B5N4P (Imm2)

B5N4P was built from B5N4As (Imm2; itself made from BN by substitution) by replacing As by P.

The geometry is from r2SCAN (VASP, 520 eV cutoff) under symmetry constraints. Single-point runs followed with the hybrid HSE06 (VASP) and RPA@r2SCAN (VASP). Values from PBEsol (VASP) follow a separate relaxation.

Computing times, on virtual CPUs of a shared Intel Xeon server
Method | k-points | One run
r2SCAN (VASP) | 11×11×11 | not given
r2SCAN (GPAW) | 11×11×11 | 37 min on 8 CPUs
PBEsol (VASP) | 11×11×11 | not given
TPSS (VASP) | 11×11×11 | not given
HSE06 (VASP) | 6×6×6 | not given
RPA@r2SCAN (VASP) | n/a | not given
One run is the wall time to compute the 10-atom cell from scratch, at fixed geometry with those k-points, plus any analysis of its bands, orbitals and charges, which differs between methods. The RPA's time for a cell covers about twenty starts of its program, on the primitive cell and several k-meshes, which count as one run.

The formation energy's elemental references include orthorhombic P. The RPA's numerical error is about 5 meV per atom in a crystal with a clear gap and 15 in one without, or at times three times that, so it doesn't resolve smaller differences.

data_B5N4P
_symmetry_space_group_name_H-M 'Imm2'
_symmetry_Int_Tables_number 44
_cell_length_a 2.692
_cell_length_b 13.6
_cell_length_c 3.804
_cell_angle_alpha 90
_cell_angle_beta 90
_cell_angle_gamma 90
loop_
_atom_site_label
_atom_site_fract_x
_atom_site_fract_y
_atom_site_fract_z
B1 0 0.2016 0.0096
B2 0 0.3842 0.0183
B3 0 0 0.932
N1 0 0.2947 0.7573
N2 0 0.1096 0.7506
P1 0.5 0 0.2462

Property | r2SCAN | HSE06 | PBEsol | RPA@r2SCAN
Band gap (eV) | 0.76 | 1.42 | 0.15 | n/a
Formation energy (eV/atom) | −0.825 | n/a | −0.861 | −0.795
Volume per atom (Å³) | 6.96 | n/a | 6.91 | n/a

In r2SCAN the gap is direct; the valence edge is mainly B p and P p; the conduction edge is mainly B p and N s. The tight-binding model GFN1-xTB disagrees on the band gap, giving 3.23 eV.

At 0 K, the machine-learned potential PET-MAD-S 1.6 finds no imaginary vibration in a supercell of 80 atoms.